Computed properties of Ti3ZnC (P63/mmc)

This crystal was derived from Ti3ZnN (P63/mmc) by replacing N by C.

r2SCAN: meta-GGA DFT (our DFT code), gave the structure
HSE06: hybrid DFT (our DFT code), relaxed for itself
PBEsol: plane-wave DFT (our DFT code), relaxed for itself

Computing times, on virtual CPUs of a shared AMD EPYC server
Method | k-points | One run
r2SCAN (our DFT code) | 7×7×7 | 35 s on 1 CPU
PBEsol (our DFT code) | 7×7×7 | 15 s on 1 CPU
rMS-RPBEl (VASP) | 7×7×7 | not given
r2SCAN+D3(BJ)-ATM (our DFT code) | 7×7×7 | 24 s on 1 CPU
HSE06 (our DFT code) | 7×7×7 | 41 s on 8 CPUs
One run is the wall time to compute the 10-atom cell from scratch, at fixed geometry with those k-points, plus any analysis of its bands, orbitals and charges, which differs between methods.

The formation energy's elemental references include diamond-cubic C. The resistivity is only the part that phonons cause in a perfect, ordered crystal, by the Boltzmann equation with harmonic phonons and no thermal expansion. In tests, half of 74 compounds measured 1.1 to 2 times r2SCAN's value, or 1.2 to 2.1 times PBEsol's, in part from their defects. A quarter measured more, carbides often several times as much, and a few about a third less than was computed. The mean over directions is the inverse of the mean conductivity, and is near a polycrystal's value. HSE06 tends to make a metal's bands too wide and its moments too large, so a GGA is often nearer to measurement.

data_Ti3ZnC
_symmetry_space_group_name_H-M 'P63/mmc'
_symmetry_Int_Tables_number 194
_cell_length_a 5.775
_cell_length_b 5.775
_cell_length_c 4.846
_cell_angle_alpha 90
_cell_angle_beta 90
_cell_angle_gamma 120
loop_
_atom_site_label
_atom_site_fract_x
_atom_site_fract_y
_atom_site_fract_z
C1 0 0 0
Ti1 0.17 0.3401 0.25
Zn1 0.6667 0.3333 0.25

Method | Formation energy (eV/atom) | Volume per atom (Å³) | Resistivity from phonons at 300 K (mean over directions), in μΩ cm | Bulk modulus (GPa)
r2SCAN | −0.491 | 14.00 | 78.2 | n/a
HSE06 | −0.467 | 13.93 | n/a | n/a
PBEsol | −0.456 | 13.65 | 65.6 | 132

It has no band gap in r2SCAN, and the states at the Fermi level are mainly Ti d. It has none in HSE06 either.

At 0 K, r2SCAN finds no imaginary vibration in a supercell of 120 atoms.